Relaxed structures: Sb2S3

In Sb2S3, every Sb atom was replaced by In or Bi. Each began in the structure of Sb2S3, and the atoms and the lattice relaxed within its symmetry.

Sb2S3 (R-3m), relaxed in LDA (SIESTA):
{"group": "R-3m", "cell": {"a": 3.893, "c": 26.333}, "sites": [["S", "3a", 0, 0, 0], ["S", "6c", 0, 0, 0.2102], ["Sb", "6c", 0, 0, 0.401]]}

In2S3 (R-3m), relaxed in LDA (SIESTA):
{"group": "R-3m", "cell": {"a": 3.787, "c": 25.74}, "sites": [["In", "6c", 0, 0, 0.4017], ["S", "3a", 0, 0, 0], ["S", "6c", 0, 0, 0.2167]]}

Bi2S3 (R-3m), relaxed in LDA (SIESTA):
{"group": "R-3m", "cell": {"a": 4.014, "c": 26.566}, "sites": [["Bi", "6c", 0, 0, 0.4023], ["S", "3a", 0, 0, 0], ["S", "6c", 0, 0, 0.2092]]}

In2S3 (R-3m), held on the lattice of Sb2S3, relaxed in PBE+D3(BJ) (VASP):
{"group": "R-3m", "cell": {"a": 3.879, "c": 27.152}, "sites": [["In", "6c", 0, 0, 0.3989], ["S", "3a", 0, 0, 0], ["S", "6c", 0, 0, 0.2233]]}

In2S3 (R-3m), held on the lattice of Sb2S3, relaxed in LDA (SIESTA):
{"group": "R-3m", "cell": {"a": 3.894, "c": 26.336}, "sites": [["In", "6c", 0, 0, 0.4001], ["S", "3a", 0, 0, 0], ["S", "6c", 0, 0, 0.2212]]}
